Relaxed structures: Ga3AlAs4

One point defect at a time was put into Ga3AlAs4: As-on-Ga antisite (site 1 of 2); Ga vacancy (site 2 of 2); As vacancy (next to 4 Ga). The perfect cell has 32 atoms. Its lattice was held, and the atoms relaxed.

A neutral As-on-Ga antisite (site 1 of 2) in Ga3AlAs4 (Pmm2), 32-atom cell, relaxed in PBEsol (GPAW):
32
Lattice="0 -5.678 -8.0509 0 -5.678 8.0509 -8.0547 -5.678 0" pbc="T T T"
Al -4.033 -8.504 -6.019
As -2.017 -7.102 -6.05
Ga -2.011 -5.668 -4.055
Ga -6.043 -11.356 -4.026
As -8.048 -9.94 -4.023
As -4.032 -9.937 -4.027
As -2.015 -7.168 -2.113
Ga -8.032 -14.208 -2.019
As -6.037 -12.773 -2.019
Ga -8.047 -8.497 -2.03
Al -4.042 -8.537 -2.019
As -6.032 -7.095 -2.017
Ga -6.013 -11.367 0
Ga -2.014 -11.356 0
As -7.963 -9.877 0
As -4.017 -9.93 0
As -0.014 -9.935 0
Ga -6.074 -5.687 0
As -2.024 -5.677 0
As -4.141 -4.175 0
Ga -8.032 -14.208 2.019
As -6.037 -12.773 2.019
Ga -8.047 -8.497 2.03
Al -4.042 -8.537 2.019
As -6.032 -7.095 2.017
As -2.015 -7.168 2.113
Ga -6.043 -11.356 4.026
As -8.048 -9.94 4.023
As -4.032 -9.937 4.027
Ga -2.011 -5.668 4.055
Al -4.033 -8.504 6.019
As -2.017 -7.102 6.05

A neutral Ga vacancy (site 2 of 2) in Ga3AlAs4 (Pmm2), 32-atom cell, spin-polarized, relaxed in PBEsol (GPAW):
{"group": "Fmm2", "cell": {"a": 16.102, "b": 16.109, "c": 11.356}, "sites": [["Al", "8b", 0.25, 0.25, 0.1245], ["Al", "8c", 0, 0.2453, 0.1274], ["As", "8c", 0, 0.1117, 0.2371], ["As", "8c", 0, 0.1264, 0.7506], ["As", "8d", 0.1114, 0, 0.0132], ["As", "8d", 0.1262, 0, 0.4991], ["As", "16e", 0.124, 0.2498, 0.9994], ["As", "16e", 0.2499, 0.1242, 0.2509], ["Ga", "4a", 0, 0, 0.6254], ["Ga", "8d", 0.2451, 0, 0.1223], ["Ga", "16e", 0.121, 0.1244, 0.3705], ["Ga", "16e", 0.1243, 0.121, 0.8793]]}

A neutral As vacancy (next to 4 Ga) in Ga3AlAs4 (Pmm2), 32-atom cell, spin-polarized, relaxed in PBEsol (GPAW):
{"group": "Fmm2", "cell": {"a": 16.102, "b": 16.109, "c": 11.356}, "sites": [["Al", "16e", 0.1237, 0.2493, 0.7508], ["As", "4a", 0, 0, 0.6251], ["As", "8b", 0.25, 0.25, 0.1255], ["As", "8c", 0, 0.2466, 0.1244], ["As", "8d", 0.247, 0, 0.1249], ["As", "16e", 0.1227, 0.1237, 0.8785], ["As", "16e", 0.1235, 0.1236, 0.3709], ["Ga", "8c", 0, 0.1107, 0.0148], ["Ga", "8c", 0, 0.1262, 0.4988], ["Ga", "8d", 0.114, 0, 0.2382], ["Ga", "8d", 0.1264, 0, 0.7515], ["Ga", "16e", 0.2498, 0.1239, 0.4981]]}
